Relaxed structures: Ge2Bi2STe4

One point defect at a time was put into Ge2Bi2STe4: Ge vacancy (next to 3 Te); Te vacancy (next to 3 Ge); S-on-Te antisite (next to 3 Bi). The perfect cell has 36 atoms. Its lattice was held, and the atoms relaxed.

Ge2Bi2STe4 (R3m), relaxed in r2SCAN+rVV10:
{"group": "R3m", "cell": {"a": 4.186, "c": 53.151}, "sites": [["Bi", "3a", 0, 0, 0.3125], ["Bi", "3a", 0, 0, 0.8985], ["Ge", "3a", 0, 0, 0.0872], ["Ge", "3a", 0, 0, 0.4896], ["S", "3a", 0, 0, 0.4025], ["Te", "3a", 0, 0, 0.0128], ["Te", "3a", 0, 0, 0.1967], ["Te", "3a", 0, 0, 0.6042], ["Te", "3a", 0, 0, 0.796]]}

Ge2Bi2STe4 (R3m), relaxed in rVV10:
{"group": "R3m", "cell": {"a": 4.28, "c": 53.856}, "sites": [["Bi", "3a", 0, 0, 0.1006], ["Bi", "3a", 0, 0, 0.6866], ["Ge", "3a", 0, 0, 0.5106], ["Ge", "3a", 0, 0, 0.9147], ["S", "3a", 0, 0, 0.5994], ["Te", "3a", 0, 0, 0.2044], ["Te", "3a", 0, 0, 0.3951], ["Te", "3a", 0, 0, 0.8023], ["Te", "3a", 0, 0, 0.9864]]}

A neutral Ge vacancy (next to 3 Te) in Ge2Bi2STe4 (R3m), 36-atom cell, spin-polarized, relaxed in r2SCAN+rVV10:
{"group": "R3m", "cell": {"a": 8.371, "c": 53.151}, "sites": [["Bi", "3a", 0, 0, 0.1897], ["Bi", "3a", 0, 0, 0.6041], ["Bi", "9b", 0.0015, 0.5007, 0.1878], ["Bi", "9b", 0.0021, 0.501, 0.6018], ["Ge", "3a", 0, 0, 0.4029], ["Ge", "9b", 0.0188, 0.5094, 0.0114], ["Ge", "9b", 0.0422, 0.5211, 0.4126], ["S", "3a", 0, 0, 0.0883], ["S", "9b", 0.1827, 0.3655, 0.4315], ["Te", "3a", 0, 0, 0.3037], ["Te", "3a", 0, 0, 0.487], ["Te", "3a", 0, 0, 0.704], ["Te", "3a", 0, 0, 0.8957], ["Te", "9b", 0.1686, 0.3373, 0.2298], ["Te", "9b", 0.1688, 0.3375, 0.8214], ["Te", "9b", 0.1695, 0.339, 0.6375], ["Te", "9b", 0.1695, 0.3391, 0.0374]]}

A neutral Ge vacancy (next to 3 Te) in Ge2Bi2STe4 (R3m), 36-atom cell, spin-polarized, relaxed in rVV10:
{"group": "R3m", "cell": {"a": 8.559, "c": 53.856}, "sites": [["Bi", "3a", 0, 0, 0.3966], ["Bi", "3a", 0, 0, 0.8115], ["Bi", "9b", 0.1676, 0.3352, 0.1468], ["Bi", "9b", 0.1677, 0.3354, 0.7325], ["Ge", "3a", 0, 0, 0.5951], ["Ge", "9b", 0.1751, 0.3502, 0.3212], ["Ge", "9b", 0.1841, 0.3681, 0.9188], ["S", "3a", 0, 0, 0.9073], ["S", "9b", 0.027, 0.5135, 0.9002], ["Te", "3a", 0, 0, 0.1053], ["Te", "3a", 0, 0, 0.2957], ["Te", "3a", 0, 0, 0.5145], ["Te", "3a", 0, 0, 0.6976], ["Te", "9b", 0.0039, 0.502, 0.295], ["Te", "9b", 0.0043, 0.5022, 0.5132], ["Te", "9b", 0.0044, 0.5022, 0.1045], ["Te", "9b", 0.0065, 0.5033, 0.6967]]}

A neutral Te vacancy (next to 3 Ge) in Ge2Bi2STe4 (R3m), 36-atom cell, relaxed in r2SCAN+rVV10:
{"group": "R3m", "cell": {"a": 8.371, "c": 53.151}, "sites": [["Bi", "3a", 0, 0, 0.1025], ["Bi", "3a", 0, 0, 0.6879], ["Bi", "9b", 0.1682, 0.3364, 0.0201], ["Bi", "9b", 0.1709, 0.3418, 0.4346], ["Ge", "3a", 0, 0, 0.5106], ["Ge", "3a", 0, 0, 0.9124], ["Ge", "9b", 0.0089, 0.5044, 0.5096], ["Ge", "9b", 0.168, 0.3361, 0.2456], ["S", "3a", 0, 0, 0.5975], ["S", "9b", 0.0002, 0.5001, 0.5969], ["Te", "3a", 0, 0, 0.3989], ["Te", "3a", 0, 0, 0.8109], ["Te", "3a", 0, 0, 0.9875], ["Te", "9b", 0, 0.5, 0.2039], ["Te", "9b", 0.1677, 0.3355, 0.1365], ["Te", "9b", 0.1684, 0.3368, 0.7288], ["Te", "9b", 0.1691, 0.3382, 0.3199]]}

A neutral Te vacancy (next to 3 Ge) in Ge2Bi2STe4 (R3m), 36-atom cell, relaxed in rVV10:
{"group": "R3m", "cell": {"a": 8.559, "c": 53.856}, "sites": [["Bi", "3a", 0, 0, 0.3123], ["Bi", "3a", 0, 0, 0.8977], ["Bi", "9b", 0.0035, 0.5018, 0.3143], ["Bi", "9b", 0.0078, 0.5039, 0.8997], ["Ge", "3a", 0, 0, 0.0859], ["Ge", "3a", 0, 0, 0.489], ["Ge", "9b", 0.0023, 0.5012, 0.086], ["Ge", "9b", 0.1719, 0.3438, 0.824], ["S", "3a", 0, 0, 0.4006], ["S", "9b", 0.0028, 0.5014, 0.4017], ["Te", "3a", 0, 0, 0.0135], ["Te", "3a", 0, 0, 0.19], ["Te", "3a", 0, 0, 0.6021], ["Te", "9b", 0.0003, 0.5002, 0.7956], ["Te", "9b", 0.0026, 0.5013, 0.1975], ["Te", "9b", 0.0053, 0.5026, 0.605], ["Te", "9b", 0.0079, 0.504, 0.0141]]}

A neutral S-on-Te antisite (next to 3 Bi) in Ge2Bi2STe4 (R3m), 36-atom cell, relaxed in r2SCAN+rVV10:
{"group": "R3m", "cell": {"a": 8.371, "c": 53.151}, "sites": [["Bi", "3a", 0, 0, 0.1009], ["Bi", "3a", 0, 0, 0.6867], ["Bi", "9b", 0.001, 0.5005, 0.101], ["Bi", "9b", 0.0064, 0.5032, 0.687], ["Ge", "3a", 0, 0, 0.5104], ["Ge", "3a", 0, 0, 0.9139], ["Ge", "9b", 0.0013, 0.5007, 0.9131], ["Ge", "9b", 0.1668, 0.3335, 0.8437], ["S", "3a", 0, 0, 0.5976], ["S", "3a", 0, 0, 0.995], ["S", "9b", 0.1677, 0.3353, 0.9313], ["Te", "3a", 0, 0, 0.204], ["Te", "3a", 0, 0, 0.394], ["Te", "3a", 0, 0, 0.8025], ["Te", "9b", 0.0001, 0.5, 0.8029], ["Te", "9b", 0.0004, 0.5002, 0.3955], ["Te", "9b", 0.1668, 0.3336, 0.32], ["Te", "9b", 0.167, 0.3341, 0.5373]]}

A neutral S-on-Te antisite (next to 3 Bi) in Ge2Bi2STe4 (R3m), 36-atom cell, relaxed in rVV10:
{"group": "R3m", "cell": {"a": 8.559, "c": 53.856}, "sites": [["Bi", "3a", 0, 0, 0.4], ["Bi", "3a", 0, 0, 0.8141], ["Bi", "9b", 0.167, 0.3341, 0.7333], ["Bi", "9b", 0.1701, 0.3402, 0.1474], ["Ge", "3a", 0, 0, 0.5837], ["Ge", "3a", 0, 0, 0.9893], ["Ge", "9b", 0.0001, 0.5001, 0.9894], ["Ge", "9b", 0.1675, 0.335, 0.9184], ["S", "3a", 0, 0, 0.506], ["S", "3a", 0, 0, 0.9006], ["S", "9b", 0.0029, 0.5014, 0.9], ["Te", "3a", 0, 0, 0.1069], ["Te", "3a", 0, 0, 0.2956], ["Te", "3a", 0, 0, 0.6985], ["Te", "9b", 0.0003, 0.5002, 0.6982], ["Te", "9b", 0.0007, 0.5003, 0.5142], ["Te", "9b", 0.001, 0.5005, 0.2956], ["Te", "9b", 0.1668, 0.3335, 0.4385]]}
